Crystal record: Sr4Cd (Pm-3m)

This crystal was built from Sr4Ag (Pm-3m) by replacing Ag by Cd.

How was it computed?
The geometry is from r2SCAN (our DFT code, 500 eV cutoff) under symmetry constraints. Values from the hybrid HSE06 (our DFT code) follow a separate relaxation.

Computing times, on virtual CPUs of a shared AMD EPYC server
Method | k-points | One run
r2SCAN (our DFT code) | 6×6×6 | 27 s on 1 CPU
MS2 (GPAW) | 6×6×6 | not given
HSE06 (our DFT code) | 5×5×5 | 35 s on 4 CPUs
One run is the wall time to compute the 5-atom cell from scratch, at fixed geometry with those k-points, plus any analysis of its bands, orbitals and charges, which differs between methods.

The plasma energy is the unscreened one, from the bands' slopes on the Fermi surface, which was sampled on a fine grid of its own, and not on the k-mesh. It is not the plasmon's energy, which is shifted by transitions between bands. Among metals that have been measured, Drude fits to optical data mostly come within 10% of such values for simple and noble metals. They are up to about 40% lower for transition metals and their compounds, and lower still for strongly correlated ones. The resistivity is only the part that phonons cause in a perfect, ordered crystal, by the Boltzmann equation with harmonic phonons and no thermal expansion. In tests, half of 74 compounds measured 1.1 to 2 times r2SCAN's value, or 1.2 to 2.1 times PBEsol's, in part from their defects. A quarter measured more, carbides often several times as much, and a few about a third less than was computed. HSE06 tends to make a metal's bands too wide and its moments too large, so a GGA is often nearer to measurement.

What does the calculation predict?
Method | Formation energy (eV/atom) | Volume per atom (Å³) | Resistivity from phonons at 300 K (mean over directions), in μΩ cm | Drude plasma energy (mean over directions), in eV
r2SCAN | −0.027 | 53.70 | 54.4 | 3.11
HSE06 | 0.002 | 54.91 | n/a | n/a

It has no band gap in r2SCAN, and the states at the Fermi level are mainly Sr d and Sr p. It has none in HSE06 either. PBEsol in our DFT code disagrees on the resistivity from phonons at 300 K (mean over directions), giving 93.6 μΩ cm. Local-orbital WC in the program SIESTA disagrees on the volume per atom, giving 46.22 Å³.

What is known of its stability?
At 0 K, r2SCAN finds no imaginary vibration in a supercell of 40 atoms, though local-orbital WC in the program SIESTA finds a vibration that is very soft or unstable.

Where are the atoms?
Cubic, Pm-3m (No. 221), with a = 6.451 Å
Sr 1a (0, 0, 0), 3c (0, 1/2, 1/2)
Cd 1b (1/2, 1/2, 1/2)